Relaxed structures: NbO2F

In NbO2F, every Nb atom was replaced by V, Sb or Ta. Each began in the structure of NbO2F, and the atoms and the lattice relaxed within its symmetry.

NbO2F (P4/mmm), unstable to distortion according to a learned potential, relaxed in r2SCAN (VASP):
{"group": "P4/mmm", "cell": {"a": 3.853, "c": 4.088}, "sites": [["F", "1b", 0, 0, 0.5], ["Nb", "1a", 0, 0, 0], ["O", "2f", 0, 0.5, 0]]}

NbO2F (P4/mmm), unstable to distortion according to a learned potential, relaxed in PBEsol (GPAW):
{"group": "P4/mmm", "cell": {"a": 3.839, "c": 4.061}, "sites": [["F", "1b", 0, 0, 0.5], ["Nb", "1a", 0, 0, 0], ["O", "2f", 0, 0.5, 0]]}

NbO2F (P4/mmm), unstable to distortion according to a learned potential, relaxed in rSCAN (VASP):
{"group": "P4/mmm", "cell": {"a": 3.849, "c": 4.082}, "sites": [["F", "1b", 0, 0, 0.5], ["Nb", "1a", 0, 0, 0], ["O", "2f", 0, 0.5, 0]]}

VO2F (P4/mmm), unstable to distortion according to a learned potential, relaxed in r2SCAN (VASP):
{"group": "P4/mmm", "cell": {"a": 3.604, "c": 3.849}, "sites": [["F", "1b", 0, 0, 0.5], ["O", "2f", 0, 0.5, 0], ["V", "1a", 0, 0, 0]]}

VO2F (P4/mmm), unstable to distortion according to a learned potential, relaxed in PBEsol (GPAW):
{"group": "P4/mmm", "cell": {"a": 3.609, "c": 3.851}, "sites": [["F", "1b", 0, 0, 0.5], ["O", "2f", 0, 0.5, 0], ["V", "1a", 0, 0, 0]]}

VO2F (P4/mmm), unstable to distortion according to a learned potential, relaxed in rSCAN (VASP):
{"group": "P4/mmm", "cell": {"a": 3.599, "c": 3.842}, "sites": [["F", "1b", 0, 0, 0.5], ["O", "2f", 0, 0.5, 0], ["V", "1a", 0, 0, 0]]}

SbO2F (P4/mmm), unstable to distortion according to a learned potential, relaxed in r2SCAN (VASP):
{"group": "P4/mmm", "cell": {"a": 3.786, "c": 4.079}, "sites": [["F", "1b", 0, 0, 0.5], ["O", "2f", 0, 0.5, 0], ["Sb", "1a", 0, 0, 0]]}

SbO2F (P4/mmm), unstable to distortion according to a learned potential, relaxed in PBEsol (GPAW):
{"group": "P4/mmm", "cell": {"a": 3.792, "c": 4.112}, "sites": [["F", "1b", 0, 0, 0.5], ["O", "2f", 0, 0.5, 0], ["Sb", "1a", 0, 0, 0]]}

SbO2F (P4/mmm), unstable to distortion according to a learned potential, relaxed in rSCAN (VASP):
{"group": "P4/mmm", "cell": {"a": 3.78, "c": 4.072}, "sites": [["F", "1b", 0, 0, 0.5], ["O", "2f", 0, 0.5, 0], ["Sb", "1a", 0, 0, 0]]}

TaO2F (P4/mmm), unstable to distortion according to a learned potential, relaxed in r2SCAN (VASP):
{"group": "P4/mmm", "cell": {"a": 3.861, "c": 4.071}, "sites": [["F", "1b", 0, 0, 0.5], ["O", "2f", 0, 0.5, 0], ["Ta", "1a", 0, 0, 0]]}

TaO2F (P4/mmm), unstable to distortion according to a learned potential, relaxed in rSCAN (VASP):
{"group": "P4/mmm", "cell": {"a": 3.858, "c": 4.066}, "sites": [["F", "1b", 0, 0, 0.5], ["O", "2f", 0, 0.5, 0], ["Ta", "1a", 0, 0, 0]]}

VO2F (P4/mmm), held on the lattice of NbO2F, spin-polarized, relaxed in r2SCAN (VASP):
{"group": "P4/mmm", "cell": {"a": 3.853, "c": 4.089}, "sites": [["F", "1b", 0, 0, 0.5], ["O", "2f", 0, 0.5, 0], ["V", "1a", 0, 0, 0]]}

VO2F (P4/mmm), held on the lattice of NbO2F, spin-polarized, relaxed in PBEsol (GPAW):
{"group": "P4/mmm", "cell": {"a": 3.839, "c": 4.061}, "sites": [["F", "1b", 0, 0, 0.5], ["O", "2f", 0, 0.5, 0], ["V", "1a", 0, 0, 0]]}

VO2F (P4/mmm), held on the lattice of NbO2F, spin-polarized, relaxed in rSCAN (VASP):
{"group": "P4/mmm", "cell": {"a": 3.849, "c": 4.082}, "sites": [["F", "1b", 0, 0, 0.5], ["O", "2f", 0, 0.5, 0], ["V", "1a", 0, 0, 0]]}
